Relaxed structures: ScAl3O6

One point defect at a time was put into ScAl3O6: O vacancy (site 1 of 2); Al vacancy (site 1 of 3); Al vacancy (site 3 of 3). The perfect cell has 40 atoms. Its lattice was held, and the atoms relaxed.

A neutral O vacancy (site 1 of 2) in ScAl3O6 (R3), 40-atom cell, relaxed in PBEsol:
39
Lattice="4.9176 -2.8392 4.4072 0 5.6783 4.4072 -4.9176 -2.8392 4.4072" pbc="T T T"
Al 0.006 -0.002 2.005
O 0.804 -1.322 3.245
O -1.544 -0.04 3.254
O 0.736 1.352 3.251
Al -2.457 -1.425 4.136
Al 2.459 -1.423 4.131
Al 0.004 2.842 4.126
Sc -0.003 0.004 4.815
O -3.305 -2.566 5.514
O 1.611 -2.585 5.512
O -1.024 -1.577 5.516
O 3.891 -1.579 5.516
O -3.023 -0.092 5.536
O 1.878 -0.109 5.514
O -0.858 1.679 5.522
O 1.432 2.674 5.498
O -0.579 4.154 5.511
Al 0.005 -2.838 6.418
Al -2.474 1.447 6.406
Al 2.457 1.415 6.407
Al 2.464 -1.425 6.844
Al 0 2.838 6.843
Al -2.444 -1.402 6.865
O 0.919 1.387 7.648
O 0.806 -4.161 7.658
O -1.537 -2.879 7.661
O 0.749 -1.495 7.658
O 3.265 0.097 7.654
O -3.995 1.385 7.656
O -1.715 2.767 7.657
O 3.2 2.773 7.651
Al -0.045 0 8.495
Sc 0.007 -2.841 9.223
Sc -2.457 1.419 9.227
Sc 2.453 1.414 9.209
O -0.858 -1.163 9.916
O 1.418 -0.152 9.915
O -0.585 1.322 9.926
Al -0.004 0.006 11.241

A neutral Al vacancy (site 1 of 3) in ScAl3O6 (R3), 40-atom cell, spin-polarized, relaxed in PBEsol:
{"group": "R3", "cell": {"a": 9.835, "c": 13.222}, "sites": [["Al", "3a", 0, 0, 0.6457], ["Al", "3a", 0, 0, 0.8511], ["Al", "9b", 0.0012, 0.5044, 0.1528], ["Al", "9b", 0.0043, 0.5028, 0.6427], ["Al", "9b", 0.1626, 0.3342, 0.185], ["O", "9b", 0.0091, 0.6739, 0.5774], ["O", "9b", 0.0152, 0.1748, 0.5801], ["O", "9b", 0.0259, 0.3529, 0.0875], ["O", "9b", 0.0386, 0.8353, 0.0811], ["O", "9b", 0.1534, 0.6797, 0.0833], ["O", "9b", 0.1545, 0.1368, 0.7513], ["O", "9b", 0.1605, 0.4913, 0.9175], ["O", "9b", 0.1683, 0.4903, 0.5818], ["Sc", "3a", 0, 0, 0.3343], ["Sc", "9b", 0.0003, 0.4982, 0.3652]]}
